Relaxed structures: In2Ga2Sb3P

A uniaxial stress strained In2Ga2Sb3P along [11-20]. Positive strain is tensile. Indices refer to the conventional cell of the ordered crystal (R3m). The atoms and the rest of the lattice relaxed, so that the only stress is the imposed one.

In2Ga2Sb3P (R3m), +1.5% uniaxial strain along [11-20], relaxed in PBE:
{"group": "Cm", "cell": {"a": 7.646, "b": 4.517, "c": 14.571, "beta": 100.47}, "sites": [["Ga", "2a", 0.2451, 0.5, 0.2425], ["Ga", "2a", 0.2555, 0, 0.766], ["In", "2a", 0.4933, 0.5, 0.9816], ["In", "2a", 0.4999, 0, 0.508], ["P", "2a", 0.312, 0, 0.9326], ["Sb", "2a", 0.0607, 0, 0.1831], ["Sb", "2a", 0.0712, 0.5, 0.7064], ["Sb", "2a", 0.3121, 0.5, 0.4298]]}

In2Ga2Sb3P (R3m), +3% uniaxial strain along [11-20], relaxed in PBE:
{"group": "Cm", "cell": {"a": 7.614, "b": 4.584, "c": 14.537, "beta": 100.83}, "sites": [["Ga", "2a", 0.2441, 0.5, 0.2422], ["Ga", "2a", 0.2557, 0, 0.7655], ["In", "2a", 0.4926, 0.5, 0.9814], ["In", "2a", 0.4983, 0, 0.5076], ["P", "2a", 0.3126, 0, 0.9327], ["Sb", "2a", 0.0612, 0, 0.1836], ["Sb", "2a", 0.0729, 0.5, 0.7068], ["Sb", "2a", 0.3126, 0.5, 0.4303]]}

In2Ga2Sb3P (R3m), +4.5% uniaxial strain along [11-20], relaxed in PBE:
{"group": "Cm", "cell": {"a": 7.585, "b": 4.651, "c": 14.494, "beta": 101.19}, "sites": [["Ga", "2a", 0.2429, 0.5, 0.2417], ["Ga", "2a", 0.256, 0, 0.765], ["In", "2a", 0.4917, 0.5, 0.9811], ["In", "2a", 0.4969, 0, 0.5071], ["P", "2a", 0.3131, 0, 0.933], ["Sb", "2a", 0.0615, 0, 0.1842], ["Sb", "2a", 0.0747, 0.5, 0.7072], ["Sb", "2a", 0.3132, 0.5, 0.4307]]}

In2Ga2Sb3P (R3m), +4.5% uniaxial strain along [11-20], other dimensions held, relaxed in PBE:
{"group": "Cm", "cell": {"a": 7.709, "b": 4.651, "c": 14.583, "beta": 100.15}, "sites": [["Ga", "2a", 0.2441, 0.5, 0.235], ["Ga", "2a", 0.2561, 0, 0.7578], ["In", "2a", 0.0023, 0.5, 0.493], ["In", "2a", 0.0085, 0, 0.0187], ["P", "2a", 0.1884, 0.5, 0.0676], ["Sb", "2a", 0.1864, 0, 0.5691], ["Sb", "2a", 0.4261, 0, 0.2931], ["Sb", "2a", 0.4382, 0.5, 0.8157]]}
